Relaxed structures: Ni2Ga3

Biaxial strain was applied to Ni2Ga3 in the (0001) plane. Positive strain is tensile. The atoms and the rest of the lattice relaxed, so that the only stress is the imposed one.

Ni2Ga3 (P-3m1), -1% biaxial strain in the (0001) plane, relaxed in PBEsol:
{"group": "P-3m1", "cell": {"a": 3.964, "c": 4.886}, "sites": [["Ga", "1a", 0, 0, 0], ["Ga", "2d", "1/3", "2/3", 0.6405], ["Ni", "2d", "1/3", "2/3", 0.1432]]}

Ni2Ga3 (P-3m1), -1% biaxial strain in the (0001) plane, relaxed in r2SCAN:
{"group": "P-3m1", "cell": {"a": 3.971, "c": 4.895}, "sites": [["Ga", "1a", 0, 0, 0], ["Ga", "2d", "1/3", "2/3", 0.641], ["Ni", "2d", "1/3", "2/3", 0.1437]]}

Ni2Ga3 (P-3m1), +1% biaxial strain in the (0001) plane, relaxed in PBEsol:
{"group": "P-3m1", "cell": {"a": 4.044, "c": 4.837}, "sites": [["Ga", "1a", 0, 0, 0], ["Ga", "2d", "1/3", "2/3", 0.64], ["Ni", "2d", "1/3", "2/3", 0.1405]]}

Ni2Ga3 (P-3m1), +1% biaxial strain in the (0001) plane, relaxed in r2SCAN:
{"group": "P-3m1", "cell": {"a": 4.052, "c": 4.846}, "sites": [["Ga", "1a", 0, 0, 0], ["Ga", "2d", "1/3", "2/3", 0.6404], ["Ni", "2d", "1/3", "2/3", 0.1411]]}

Ni2Ga3 (P-3m1), +2% biaxial strain in the (0001) plane, relaxed in PBEsol:
{"group": "P-3m1", "cell": {"a": 4.084, "c": 4.811}, "sites": [["Ga", "1a", 0, 0, 0], ["Ga", "2d", "1/3", "2/3", 0.6395], ["Ni", "2d", "1/3", "2/3", 0.1391]]}

Ni2Ga3 (P-3m1), +2% biaxial strain in the (0001) plane, relaxed in r2SCAN:
{"group": "P-3m1", "cell": {"a": 4.092, "c": 4.82}, "sites": [["Ga", "1a", 0, 0, 0], ["Ga", "2d", "1/3", "2/3", 0.64], ["Ni", "2d", "1/3", "2/3", 0.1397]]}

Ni2Ga3 (P-3m1), +2% biaxial strain in the (0001) plane, other dimensions held, relaxed in PBEsol:
{"group": "P-3m1", "cell": {"a": 4.084, "c": 4.862}, "sites": [["Ga", "1a", 0, 0, 0], ["Ga", "2d", "1/3", "2/3", 0.6399], ["Ni", "2d", "1/3", "2/3", 0.1394]]}

Ni2Ga3 (P-3m1), +2% biaxial strain in the (0001) plane, other dimensions held, relaxed in r2SCAN:
{"group": "P-3m1", "cell": {"a": 4.092, "c": 4.871}, "sites": [["Ga", "1a", 0, 0, 0], ["Ga", "2d", "1/3", "2/3", 0.6404], ["Ni", "2d", "1/3", "2/3", 0.14]]}
